Relaxed structures from a DFT study of interstitial Ta in HfO2 (Pca21)

They can include metastable forms and reference structures, such as a clean host or a free molecule. Learned potentials proposed many of the starting structures, and made any amorphous part.

A periodic cell (Hf32O64Ta, charge +3), relaxed in HSE06:
97
Lattice="10.4923 0 0 5.2462 -10.0601 0 5.2462 0 -10.1175" pbc="T T T"
Hf 16.19 -8.93 -10.084
Hf 10.652 -3.824 -10.114
Hf 13.366 -1.214 -10.103
Hf 10.619 -8.84 -10.047
Ta 13.492 -8.808 -10.019
Hf 7.954 -1.519 -9.791
O 9.536 -0.087 -9.025
O 12.256 -9.981 -8.78
O 19.932 -9.952 -8.814
O 11.892 -5.215 -8.843
O 17.106 -5.196 -8.828
O 14.519 -4.912 -8.84
O 9.258 -4.832 -8.848
O 12.121 -0.153 -8.809
O 13.759 -7.458 -8.525
O 6.192 -2.621 -8.532
O 8.57 -7.217 -8.353
O 16.479 -7.899 -8.296
O 11.265 -2.848 -8.34
O 13.926 -2.274 -8.319
O 11.197 -7.845 -8.235
O 8.688 -2.322 -8.124
Hf 10.284 -6.195 -7.578
Hf 15.565 -6.246 -7.603
Hf 12.935 -3.881 -7.557
Hf 18.253 -8.855 -7.503
Hf 7.682 -3.956 -7.522
Hf 5.069 -1.228 -7.5
Hf 10.395 -1.235 -7.54
Hf 12.888 -8.702 -7.119
O 14.278 -9.98 -6.362
O 9.033 -9.949 -6.292
O 6.395 -5.281 -6.313
O 11.687 -5.26 -6.302
O 9.05 -4.87 -6.29
O 14.332 -4.899 -6.313
O 11.683 -0.2 -6.305
O 6.391 -0.13 -6.27
O 14.73 -7.412 -6.028
O 17.551 -7.896 -5.759
O 9.674 -7.278 -5.847
O 7.086 -2.88 -5.805
O 12.367 -2.91 -5.797
O 4.492 -2.243 -5.804
O 9.779 -2.194 -5.702
O 12.236 -7.829 -5.496
Hf 15.821 -8.936 -5.115
Hf 13.235 -1.258 -5.056
Hf 10.519 -8.901 -4.951
Hf 8.011 -6.228 -5.034
Hf 13.265 -6.142 -4.975
Hf 5.385 -3.891 -5.015
Hf 10.622 -3.887 -5.015
Hf 8.003 -1.236 -5.028
O 9.162 -9.949 -3.808
O 14.463 -9.883 -3.818
O 11.852 -5.261 -3.755
O 6.632 -5.228 -3.781
O 9.243 -4.883 -3.774
O 14.511 -4.881 -3.78
O 11.793 -0.27 -3.817
O 6.582 -0.231 -3.782
O 5.896 -7.89 -3.383
O 8.602 -7.267 -3.334
O 13.834 -7.219 -3.253
O 3.332 -2.232 -3.283
O 5.942 -2.85 -3.247
O 11.184 -2.885 -3.238
O 8.585 -2.159 -3.23
O 11.131 -7.965 -3.135
Hf 7.598 -8.918 -2.769
Hf 12.947 -8.927 -2.561
Hf 10.3 -6.253 -2.499
Hf 5.075 -6.238 -2.49
Hf 12.927 -3.883 -2.535
Hf 7.669 -3.831 -2.544
Hf 5.032 -1.186 -2.493
Hf 10.308 -1.185 -2.52
O 9.151 -9.663 -1.405
O 14.391 -9.854 -1.257
O 6.441 -5.14 -1.277
O 3.831 -4.846 -1.27
O 9.108 -4.789 -1.283
O 6.546 -0.282 -1.25
O 11.67 -5.289 -1.234
O 1.396 -0.042 -1.14
O 7.075 -7.635 -1.01
O 12.492 -7.872 -0.777
O 12.385 -2.957 -0.785
O 4.556 -7.164 -0.681
O 7.185 -2.873 -0.7
O 4.452 -2.165 -0.709
O 9.845 -2.163 -0.743
O 9.674 -7.268 -0.628
Hf 7.997 -5.983 -0.065
Hf 13.289 -6.175 -0.002
Hf 10.669 -3.877 -0.022

A periodic cell (Hf32O64Ta, charge +5), relaxed in DD-RSH-CAM:
97
Lattice="10.4923 0 0 5.2462 -10.0601 0 5.2462 0 -10.1175" pbc="T T T"
Hf 10.666 -8.855 -10.065
Hf 18.614 -6.057 -10.116
Hf 13.122 -5.926 -10.083
Hf 10.658 -3.747 -10.102
Ta 14.012 -8.737 -9.969
Hf 7.887 -1.508 -10.016
Hf 13.524 -1.291 -10.011
Hf 16.849 -8.824 -9.857
O 15.188 -9.894 -9.022
O 12.6 -9.75 -9.029
O 15.169 -0.215 -8.928
O 11.868 -5.108 -8.785
O 17.167 -5.128 -8.811
O 14.522 -4.926 -8.846
O 9.3 -4.783 -8.812
O 17.923 -9.971 -8.724
O 13.838 -7.351 -8.554
O 6.242 -2.603 -8.635
O 8.648 -7.261 -8.472
O 11.34 -2.678 -8.429
O 11.25 -7.794 -8.265
O 14.025 -2.369 -8.315
O 8.692 -2.178 -8.304
O 16.618 -7.751 -8.135
Hf 10.26 -6.196 -7.564
Hf 15.576 -6.152 -7.537
Hf 7.713 -3.841 -7.544
Hf 12.907 -3.821 -7.496
Hf 5.154 -1.393 -7.383
Hf 10.38 -1.255 -7.428
Hf 12.888 -8.612 -7.162
Hf 18.36 -8.605 -7.152
O 14.246 -9.955 -6.373
O 6.408 -0.054 -6.363
O 9.057 -10.016 -6.27
O 6.389 -5.17 -6.275
O 11.619 -5.189 -6.283
O 9 -4.886 -6.265
O 14.28 -4.885 -6.297
O 11.641 -0.047 -6.326
O 14.635 -7.405 -6.077
O 9.43 -7.423 -5.993
O 6.883 -2.688 -5.999
O 12.2 -2.754 -5.892
O 9.618 -2.261 -5.82
O 4.347 -2.308 -5.733
O 17.418 -7.762 -5.564
O 12.091 -7.723 -5.611
Hf 15.743 -8.88 -5.065
Hf 7.944 -1.199 -5.067
Hf 10.511 -8.929 -4.974
Hf 13.219 -6.142 -4.981
Hf 5.348 -3.865 -4.961
Hf 10.567 -3.87 -5.004
Hf 13.188 -1.23 -5.009
Hf 7.978 -6.145 -4.918
O 11.75 -0.211 -3.851
O 14.409 -9.896 -3.823
O 11.819 -5.241 -3.76
O 14.46 -4.864 -3.784
O 6.537 -0.224 -3.826
O 9.145 -9.891 -3.742
O 6.611 -5.174 -3.728
O 9.255 -4.888 -3.739
O 13.855 -7.25 -3.359
O 8.545 -2.208 -3.358
O 11.197 -2.825 -3.337
O 3.312 -2.202 -3.274
O 5.861 -7.892 -3.237
O 11.146 -7.94 -3.231
O 8.578 -7.252 -3.246
O 5.938 -2.825 -3.234
Hf 7.533 -8.932 -2.689
Hf 12.933 -8.931 -2.602
Hf 12.898 -3.865 -2.577
Hf 10.344 -6.27 -2.502
Hf 5.035 -6.204 -2.485
Hf 7.695 -3.797 -2.484
Hf 5.028 -1.173 -2.473
Hf 10.27 -1.169 -2.541
O 8.775 -10.004 -1.278
O 3.832 -4.783 -1.279
O 1.077 -0.116 -1.281
O 14.268 -9.879 -1.226
O 11.667 -5.256 -1.235
O 6.423 -5.146 -1.227
O 9.07 -4.949 -1.249
O 6.44 -0.146 -1.23
O 12.623 -7.686 -0.939
O 12.303 -2.937 -0.88
O 9.757 -2.316 -0.886
O 7.279 -7.798 -0.767
O 4.634 -7.125 -0.699
O 7.173 -2.836 -0.718
O 4.424 -2.171 -0.731
O 9.963 -7.509 -0.65
Hf 10.652 -3.912 -0.017

A periodic cell (Hf32O64Ta, charge +4, net moment 1 μB), relaxed in DD-RSH-CAM:
97
Lattice="10.4923 0 0 5.2462 -10.0601 0 5.2462 0 -10.1175" pbc="T T T"
Hf 10.678 -8.85 -10.072
Hf 10.678 -3.787 -10.107
Hf 7.971 -1.498 -9.965
Hf 13.488 -1.248 -10.038
Hf 16.667 -8.847 -9.882
Ta 13.993 -8.724 -9.949
O 15.119 -10.042 -8.967
O 12.574 -9.79 -9.006
O 14.535 -4.903 -8.854
O 15.111 -0.166 -8.917
O 17.842 -9.968 -8.755
O 11.901 -5.155 -8.82
O 17.161 -5.147 -8.824
O 9.305 -4.806 -8.827
O 6.22 -2.619 -8.589
O 13.832 -7.355 -8.519
O 8.647 -7.247 -8.461
O 11.319 -2.737 -8.407
O 13.983 -2.336 -8.315
O 8.692 -2.245 -8.264
O 11.241 -7.824 -8.246
O 16.595 -7.768 -8.154
Hf 10.277 -6.201 -7.579
Hf 15.566 -6.162 -7.556
Hf 7.703 -3.88 -7.54
Hf 12.912 -3.843 -7.528
Hf 5.122 -1.369 -7.408
Hf 10.381 -1.27 -7.432
Hf 12.884 -8.641 -7.156
Hf 18.348 -8.631 -7.21
O 14.245 -9.962 -6.352
O 6.397 -0.076 -6.351
O 9.045 -10.007 -6.273
O 6.389 -5.194 -6.29
O 11.636 -5.207 -6.295
O 9.017 -4.892 -6.277
O 14.29 -4.885 -6.305
O 11.647 -0.077 -6.323
O 14.659 -7.4 -6.056
O 9.456 -7.417 -5.991
O 12.236 -2.787 -5.879
O 6.935 -2.739 -5.947
O 9.645 -2.249 -5.77
O 4.375 -2.292 -5.734
O 17.437 -7.782 -5.601
O 12.118 -7.747 -5.585
Hf 15.758 -8.893 -5.074
Hf 7.95 -1.204 -5.05
Hf 10.506 -8.922 -4.969
Hf 13.226 -6.139 -4.981
Hf 5.356 -3.871 -4.978
Hf 10.587 -3.876 -5.003
Hf 13.191 -1.231 -5.016
Hf 7.984 -6.158 -4.941
O 14.418 -9.88 -3.816
O 6.612 -5.175 -3.752
O 11.834 -5.228 -3.767
O 9.248 -4.882 -3.758
O 14.468 -4.86 -3.787
O 6.54 -0.215 -3.816
O 11.763 -0.21 -3.849
O 9.149 -9.891 -3.745
O 5.867 -7.885 -3.265
O 8.572 -7.243 -3.267
O 13.841 -7.229 -3.331
O 11.195 -2.828 -3.315
O 3.314 -2.196 -3.271
O 8.542 -2.178 -3.319
O 11.128 -7.936 -3.209
O 5.93 -2.823 -3.244
Hf 7.54 -8.923 -2.68
Hf 12.932 -8.919 -2.585
Hf 12.905 -3.859 -2.561
Hf 10.324 -6.253 -2.486
Hf 5.042 -6.205 -2.493
Hf 7.684 -3.787 -2.507
Hf 5.031 -1.172 -2.477
Hf 10.282 -1.152 -2.531
O 8.815 -9.978 -1.278
O 6.45 -5.157 -1.254
O 3.843 -4.797 -1.28
O 9.09 -4.825 -1.277
O 1.09 -0.087 -1.294
O 14.284 -9.856 -1.236
O 11.683 -5.223 -1.249
O 6.473 -0.183 -1.233
O 12.57 -7.714 -0.91
O 7.255 -7.777 -0.795
O 12.344 -2.905 -0.848
O 9.788 -2.251 -0.845
O 9.82 -7.256 -0.66
O 4.62 -7.137 -0.71
O 7.177 -2.839 -0.718
O 4.462 -2.185 -0.731
Hf 13.355 -6.089 -0.009
Hf 7.962 -5.932 -0.036
Hf 10.669 -3.874 -0.024

A periodic cell (Hf32O64Ta, charge +3, net moment 2 μB), relaxed in DD-RSH-CAM:
97
Lattice="10.4923 0 0 5.2462 -10.0601 0 5.2462 0 -10.1175" pbc="T T T"
Hf 10.594 -8.866 -10.089
Hf 18.574 -6.133 -10.115
Hf 10.667 -3.829 -10.109
Hf 8.063 -1.393 -10.054
Hf 13.372 -1.226 -10.096
Hf 16.379 -8.878 -10.03
Ta 13.733 -8.649 -9.811
O 12.292 -9.963 -8.962
O 9.663 -0.001 -8.97
O 14.536 -4.836 -8.858
O 20.007 -9.978 -8.797
O 11.905 -5.164 -8.837
O 17.158 -5.167 -8.839
O 9.293 -4.826 -8.844
O 12.227 -0.073 -8.811
O 8.621 -7.222 -8.381
O 13.806 -7.241 -8.385
O 11.254 -2.809 -8.358
O 6.066 -2.728 -8.428
O 11.201 -7.838 -8.268
O 16.548 -7.826 -8.268
O 8.635 -2.228 -8.305
O 13.872 -2.235 -8.302
Hf 10.294 -6.189 -7.567
Hf 15.592 -6.18 -7.58
Hf 7.703 -3.868 -7.553
Hf 12.927 -3.844 -7.537
Hf 5.038 -1.285 -7.467
Hf 10.375 -1.237 -7.503
Hf 18.297 -8.813 -7.444
Hf 12.799 -8.773 -7.24
O 14.265 -9.924 -6.351
O 6.431 -5.22 -6.314
O 11.683 -5.22 -6.305
O 9.049 -4.861 -6.3
O 14.327 -4.856 -6.327
O 11.665 -0.154 -6.32
O 6.363 -0.135 -6.311
O 9.032 -9.941 -6.244
O 14.889 -7.279 -5.914
O 9.673 -7.269 -5.848
O 12.332 -2.851 -5.807
O 7.074 -2.823 -5.831
O 4.455 -2.239 -5.761
O 9.725 -2.211 -5.774
O 7.097 -7.873 -5.723
O 12.265 -7.828 -5.567
Hf 15.839 -8.883 -5.089
Hf 10.538 -8.881 -4.952
Hf 8.014 -6.2 -5.014
Hf 13.277 -6.153 -5.016
Hf 5.396 -3.88 -5.028
Hf 10.618 -3.875 -5.023
Hf 8.003 -1.204 -5.036
Hf 13.222 -1.225 -5.018
O 14.485 -9.872 -3.808
O 6.632 -5.196 -3.785
O 11.861 -5.236 -3.777
O 9.256 -4.874 -3.782
O 14.498 -4.851 -3.797
O 6.602 -0.196 -3.806
O 11.827 -0.21 -3.828
O 9.198 -9.901 -3.743
O 5.926 -7.873 -3.307
O 8.589 -7.236 -3.269
O 13.845 -7.204 -3.284
O 5.954 -2.831 -3.267
O 11.197 -2.849 -3.273
O 3.327 -2.197 -3.254
O 8.572 -2.162 -3.274
O 11.148 -7.936 -3.159
Hf 7.607 -8.917 -2.662
Hf 12.967 -8.902 -2.581
Hf 12.925 -3.875 -2.552
Hf 7.685 -3.812 -2.555
Hf 5.064 -6.208 -2.517
Hf 10.321 -6.227 -2.503
Hf 5.068 -1.181 -2.514
Hf 10.317 -1.158 -2.523
O 8.934 -9.89 -1.258
O 6.465 -5.161 -1.278
O 3.846 -4.819 -1.277
O 9.126 -4.775 -1.301
O 6.514 -0.234 -1.266
O 1.136 -0.081 -1.291
O 14.309 -9.853 -1.239
O 11.696 -5.232 -1.25
O 12.533 -7.794 -0.83
O 7.141 -7.728 -0.802
O 12.389 -2.897 -0.791
O 4.541 -2.187 -0.759
O 9.819 -2.17 -0.752
O 4.582 -7.159 -0.724
O 7.194 -2.878 -0.715
O 9.736 -7.229 -0.631
Hf 8.012 -5.886 -0.046
Hf 10.687 -3.843 -0.011

A periodic cell (Hf32O64Ta, charge +2, net moment 1 μB), relaxed in DD-RSH-CAM:
97
Lattice="10.4923 0 0 5.2462 -10.0601 0 5.2462 0 -10.1175" pbc="T T T"
Hf 16.124 -8.914 -10.09
Hf 10.49 -8.823 -10.065
Hf 18.522 -6.161 -10.111
Hf 10.656 -3.828 -10.078
Hf 15.925 -3.837 -10.098
Hf 13.325 -1.209 -10.084
Ta 13.307 -8.709 -9.958
Hf 8.101 -1.326 -10.024
O 14.667 -9.938 -8.859
O 19.845 -9.914 -8.795
O 11.905 -5.163 -8.823
O 17.152 -5.187 -8.83
O 9.286 -4.86 -8.842
O 14.537 -4.844 -8.839
O 12.02 -0.15 -8.827
O 6.847 -0.051 -8.799
O 11.296 -7.802 -8.41
O 8.65 -7.263 -8.392
O 13.818 -7.306 -8.42
O 6.039 -2.783 -8.359
O 16.519 -7.848 -8.337
O 11.254 -2.82 -8.313
O 8.658 -2.252 -8.297
O 13.878 -2.198 -8.292
Hf 10.332 -6.198 -7.581
Hf 15.57 -6.221 -7.595
Hf 18.24 -8.865 -7.527
Hf 7.705 -3.88 -7.55
Hf 12.958 -3.836 -7.537
Hf 5.097 -1.198 -7.522
Hf 10.362 -1.206 -7.531
Hf 12.934 -8.846 -7.268
O 14.303 -9.96 -6.272
O 9.057 -9.909 -6.276
O 6.43 -5.233 -6.316
O 11.701 -5.214 -6.303
O 9.074 -4.864 -6.314
O 14.337 -4.872 -6.31
O 11.694 -0.183 -6.308
O 6.409 -0.14 -6.255
O 14.895 -7.318 -5.927
O 9.731 -7.249 -5.863
O 7.122 -7.874 -5.799
O 7.145 -2.857 -5.792
O 12.396 -2.866 -5.771
O 4.525 -2.204 -5.789
O 9.774 -2.206 -5.762
O 12.302 -7.822 -5.666
Hf 15.873 -8.9 -5.085
Hf 8.031 -6.198 -5.061
Hf 10.582 -8.866 -4.974
Hf 13.294 -6.163 -5.007
Hf 5.417 -3.869 -5.032
Hf 10.654 -3.867 -5.024
Hf 8.032 -1.23 -4.976
Hf 13.279 -1.213 -5.033
O 9.245 -9.902 -3.761
O 14.534 -9.88 -3.767
O 6.681 -5.197 -3.78
O 11.898 -5.223 -3.761
O 9.286 -4.86 -3.782
O 14.554 -4.868 -3.779
O 6.649 -0.172 -3.773
O 11.875 -0.211 -3.783
O 5.955 -7.844 -3.414
O 8.643 -7.236 -3.358
O 13.861 -7.215 -3.281
O 6.003 -2.807 -3.284
O 3.365 -2.206 -3.262
O 11.19 -7.897 -3.198
O 11.213 -2.842 -3.248
O 8.629 -2.157 -3.211
Hf 7.641 -8.843 -2.688
Hf 12.968 -8.884 -2.546
Hf 5.116 -6.221 -2.492
Hf 10.314 -6.213 -2.506
Hf 12.948 -3.86 -2.522
Hf 7.698 -3.827 -2.522
Hf 5.092 -1.174 -2.512
Hf 10.354 -1.16 -2.488
O 6.421 -5.082 -1.268
O 3.816 -4.832 -1.255
O 9.109 -4.818 -1.274
O 6.515 -0.224 -1.256
O 6.547 -10.016 -1.167
O 14.331 -9.866 -1.237
O 9.089 -9.848 -1.23
O 11.675 -5.233 -1.231
O 6.969 -7.537 -1.08
O 12.417 -7.845 -0.774
O 4.469 -7.18 -0.761
O 1.893 -2.859 -0.771
O 9.61 -7.33 -0.696
O 7.202 -2.854 -0.699
O 4.56 -2.188 -0.749
O 9.841 -2.133 -0.703
Hf 7.994 -6.004 -0.009

A periodic cell (Hf32O64Ta, charge +1), relaxed in DD-RSH-CAM:
97
Lattice="10.4923 0 0 5.2462 -10.0601 0 5.2462 0 -10.1175" pbc="T T T"
Hf 16.023 -8.921 -10.083
Hf 10.527 -8.812 -10.072
Hf 18.5 -6.178 -10.113
Hf 10.645 -3.829 -10.065
Hf 15.916 -3.833 -10.1
Hf 13.314 -1.187 -10.084
Ta 13.243 -8.716 -9.974
Hf 8.094 -1.342 -10.019
O 14.604 -9.951 -8.803
O 19.821 -9.897 -8.8
O 11.901 -5.164 -8.823
O 17.139 -5.195 -8.829
O 9.282 -4.871 -8.839
O 14.527 -4.83 -8.842
O 11.974 -0.169 -8.823
O 6.788 -0.105 -8.794
O 11.326 -7.803 -8.413
O 8.643 -7.258 -8.377
O 13.858 -7.278 -8.438
O 16.503 -7.856 -8.34
O 6.03 -2.795 -8.349
O 11.25 -2.83 -8.298
O 8.664 -2.273 -8.291
O 13.872 -2.185 -8.291
Hf 10.34 -6.207 -7.581
Hf 15.563 -6.219 -7.597
Hf 18.229 -8.875 -7.548
Hf 7.699 -3.889 -7.546
Hf 12.964 -3.831 -7.536
Hf 5.099 -1.181 -7.539
Hf 10.361 -1.21 -7.517
Hf 12.965 -8.891 -7.32
O 9.069 -9.898 -6.282
O 6.432 -5.225 -6.311
O 11.704 -5.207 -6.307
O 9.079 -4.865 -6.316
O 14.335 -4.871 -6.308
O 6.427 -0.156 -6.256
O 11.711 -0.189 -6.302
O 14.329 -9.964 -6.249
O 14.928 -7.306 -5.916
O 9.752 -7.242 -5.86
O 7.135 -7.87 -5.819
O 7.163 -2.861 -5.781
O 12.412 -2.857 -5.766
O 4.539 -2.201 -5.792
O 9.784 -2.21 -5.75
O 12.328 -7.825 -5.702
Hf 15.894 -8.9 -5.078
Hf 8.034 -6.2 -5.066
Hf 10.614 -8.864 -4.992
Hf 13.303 -6.183 -5.012
Hf 5.421 -3.865 -5.026
Hf 10.671 -3.867 -5.02
Hf 8.042 -1.222 -4.968
Hf 13.297 -1.199 -5.026
O 9.276 -9.895 -3.758
O 14.555 -9.88 -3.757
O 6.7 -5.19 -3.777
O 11.921 -5.214 -3.769
O 9.297 -4.851 -3.785
O 14.574 -4.877 -3.772
O 6.668 -0.163 -3.764
O 11.899 -0.199 -3.77
O 5.968 -7.839 -3.425
O 8.649 -7.228 -3.379
O 13.867 -7.221 -3.28
O 6.012 -2.798 -3.286
O 3.377 -2.211 -3.267
O 11.206 -7.88 -3.227
O 11.221 -2.837 -3.245
O 8.637 -2.153 -3.205
Hf 7.667 -8.818 -2.625
Hf 12.965 -8.875 -2.522
Hf 5.127 -6.243 -2.468
Hf 10.306 -6.215 -2.514
Hf 12.959 -3.864 -2.523
Hf 7.699 -3.815 -2.521
Hf 5.097 -1.169 -2.503
Hf 10.37 -1.149 -2.482
O 6.406 -5.052 -1.269
O 9.102 -4.804 -1.276
O 6.556 -10.035 -1.179
O 9.115 -9.908 -1.206
O 14.333 -9.873 -1.243
O 11.663 -5.23 -1.235
O 3.802 -4.842 -1.248
O 6.505 -0.214 -1.25
O 6.879 -7.479 -1.109
O 12.358 -7.841 -0.773
O 9.567 -7.315 -0.785
O 4.413 -7.191 -0.767
O 12.38 -2.871 -0.771
O 4.555 -2.211 -0.752
O 7.199 -2.84 -0.692
O 9.84 -2.127 -0.694
Hf 7.983 -6.012 -0.021

A periodic cell (Hf32O64Ta, net moment 1 μB), relaxed in DD-RSH-CAM:
97
Lattice="10.4923 0 0 5.2462 -10.0601 0 5.2462 0 -10.1175" pbc="T T T"
Hf 16.122 -8.904 -10.056
Hf 10.672 -8.833 -10.063
Hf 18.524 -6.178 -10.107
Hf 10.647 -3.835 -10.079
Hf 8.085 -1.326 -10.06
Hf 13.341 -1.179 -10.103
Ta 13.508 -8.652 -9.929
O 14.741 -10.027 -8.875
O 6.88 -0.054 -8.857
O 19.889 -9.905 -8.825
O 11.871 -5.188 -8.815
O 17.129 -5.189 -8.835
O 9.266 -4.838 -8.838
O 14.526 -4.803 -8.837
O 12.066 -0.153 -8.815
O 13.805 -7.209 -8.351
O 6.026 -2.78 -8.371
O 16.494 -7.854 -8.306
O 8.58 -7.194 -8.325
O 11.249 -2.833 -8.319
O 8.644 -2.255 -8.3
O 13.864 -2.184 -8.288
O 11.166 -7.856 -8.235
Hf 10.304 -6.182 -7.555
Hf 15.556 -6.199 -7.588
Hf 7.692 -3.874 -7.559
Hf 18.253 -8.857 -7.538
Hf 12.949 -3.838 -7.549
Hf 5.081 -1.2 -7.535
Hf 10.37 -1.216 -7.528
Hf 12.884 -8.844 -7.337
O 9.063 -9.897 -6.294
O 14.311 -9.933 -6.306
O 6.425 -5.216 -6.307
O 11.694 -5.202 -6.296
O 14.323 -4.854 -6.305
O 9.057 -4.848 -6.301
O 6.401 -0.158 -6.273
O 11.706 -0.179 -6.318
O 14.953 -7.263 -5.873
O 7.136 -7.876 -5.798
O 9.741 -7.216 -5.806
O 7.136 -2.844 -5.799
O 12.389 -2.849 -5.786
O 4.52 -2.206 -5.799
O 9.771 -2.199 -5.755
O 12.333 -7.833 -5.629
Hf 15.888 -8.895 -5.09
Hf 10.603 -8.859 -4.985
Hf 8.025 -6.208 -5.039
Hf 13.305 -6.181 -5.003
Hf 5.412 -3.864 -5.021
Hf 10.655 -3.863 -5.016
Hf 8.028 -1.201 -5.011
Hf 13.278 -1.193 -5.037
O 9.271 -9.912 -3.792
O 14.524 -9.875 -3.794
O 6.686 -5.197 -3.768
O 11.914 -5.215 -3.772
O 9.286 -4.859 -3.783
O 14.567 -4.88 -3.77
O 6.652 -0.177 -3.782
O 11.875 -0.214 -3.809
O 5.932 -7.863 -3.4
O 8.631 -7.244 -3.339
O 5.987 -2.819 -3.282
O 3.359 -2.224 -3.291
O 11.189 -7.904 -3.196
O 13.856 -7.207 -3.242
O 11.208 -2.853 -3.25
O 8.594 -2.161 -3.245
Hf 7.645 -8.864 -2.6
Hf 12.969 -8.89 -2.533
Hf 5.125 -6.253 -2.461
Hf 10.3 -6.224 -2.503
Hf 12.954 -3.872 -2.525
Hf 7.697 -3.814 -2.513
Hf 5.08 -1.173 -2.518
Hf 10.346 -1.149 -2.513
O 9.036 -9.964 -1.292
O 14.333 -9.861 -1.256
O 6.409 -5.07 -1.268
O 3.809 -4.852 -1.254
O 9.109 -4.801 -1.285
O 6.507 -0.225 -1.263
O 1.182 -0.106 -1.268
O 11.678 -5.233 -1.244
O 6.97 -7.535 -1.104
O 12.447 -7.836 -0.78
O 12.383 -2.884 -0.774
O 4.55 -2.228 -0.776
O 9.686 -7.259 -0.739
O 4.508 -7.172 -0.685
O 7.193 -2.839 -0.696
O 9.815 -2.158 -0.726
Hf 7.981 -6.01 -0.005
Hf 10.665 -3.844 -0.004

A periodic cell (Hf32O64Ta, charge -1), relaxed in DD-RSH-CAM:
97
Lattice="10.4923 0 0 5.2462 -10.0601 0 5.2462 0 -10.1175" pbc="T T T"
Hf 18.558 -6.166 -10.103
Hf 13.206 -6.075 -10.072
Hf 10.647 -3.833 -10.091
Hf 8.055 -1.335 -10.078
Hf 13.358 -1.165 -10.113
Hf 16.195 -8.83 -9.996
Hf 10.926 -8.733 -9.978
Ta 13.581 -8.658 -9.929
O 9.599 -0.041 -9
O 19.974 -9.92 -8.891
O 11.843 -5.227 -8.782
O 17.124 -5.193 -8.835
O 9.255 -4.802 -8.834
O 14.514 -4.792 -8.83
O 6.951 -0.062 -8.832
O 12.152 -0.101 -8.822
O 6.031 -2.772 -8.404
O 13.888 -7.208 -8.302
O 8.564 -7.14 -8.293
O 11.266 -2.829 -8.342
O 8.641 -2.247 -8.294
O 13.872 -2.182 -8.282
O 16.528 -7.844 -8.237
O 11.028 -7.929 -7.947
Hf 15.565 -6.171 -7.57
Hf 7.682 -3.861 -7.567
Hf 12.951 -3.842 -7.551
Hf 5.097 -1.187 -7.565
Hf 10.375 -1.212 -7.554
Hf 18.312 -8.839 -7.531
Hf 10.275 -6.142 -7.507
Hf 12.824 -8.764 -7.362
O 14.314 -9.906 -6.395
O 11.724 -0.181 -6.353
O 9.09 -9.894 -6.312
O 6.433 -5.204 -6.286
O 11.697 -5.195 -6.272
O 9.049 -4.827 -6.292
O 14.326 -4.838 -6.298
O 6.413 -0.166 -6.267
O 7.167 -7.895 -5.774
O 14.982 -7.224 -5.833
O 7.12 -2.831 -5.815
O 12.375 -2.845 -5.8
O 4.518 -2.204 -5.811
O 9.77 -2.182 -5.773
O 9.744 -7.167 -5.732
O 12.378 -7.856 -5.526
Hf 15.879 -8.901 -5.137
Hf 8.018 -1.169 -5.064
Hf 13.279 -1.195 -5.065
Hf 10.606 -8.852 -4.993
Hf 8.016 -6.205 -5.013
Hf 13.321 -6.174 -4.974
Hf 5.409 -3.848 -5.005
Hf 10.645 -3.848 -5
O 14.492 -9.862 -3.866
O 11.843 -0.234 -3.855
O 9.256 -9.913 -3.822
O 11.91 -5.215 -3.764
O 9.28 -4.866 -3.779
O 14.573 -4.885 -3.759
O 6.629 -0.202 -3.784
O 6.683 -5.197 -3.743
O 5.896 -7.884 -3.424
O 8.614 -7.262 -3.334
O 5.959 -2.826 -3.265
O 3.339 -2.234 -3.325
O 8.566 -2.187 -3.31
O 11.157 -7.92 -3.176
O 13.85 -7.189 -3.187
O 11.194 -2.862 -3.248
Hf 7.606 -8.906 -2.641
Hf 12.941 -8.899 -2.557
Hf 10.28 -6.235 -2.498
Hf 12.949 -3.876 -2.526
Hf 7.699 -3.814 -2.496
Hf 5.051 -1.165 -2.517
Hf 10.289 -1.142 -2.537
Hf 5.145 -6.274 -2.442
O 8.855 -10.04 -1.372
O 14.202 -9.97 -1.368
O 3.816 -4.858 -1.259
O 9.098 -4.83 -1.284
O 6.394 -0.174 -1.251
O 1.068 -0.141 -1.297
O 7.063 -7.558 -1.207
O 11.683 -5.25 -1.248
O 6.41 -5.076 -1.244
O 12.515 -7.831 -0.769
O 12.373 -2.909 -0.778
O 4.517 -2.251 -0.795
O 9.784 -2.213 -0.766
O 9.747 -7.253 -0.717
O 7.168 -2.813 -0.713
O 4.597 -7.142 -0.612
Hf 10.648 -3.871 -0.026
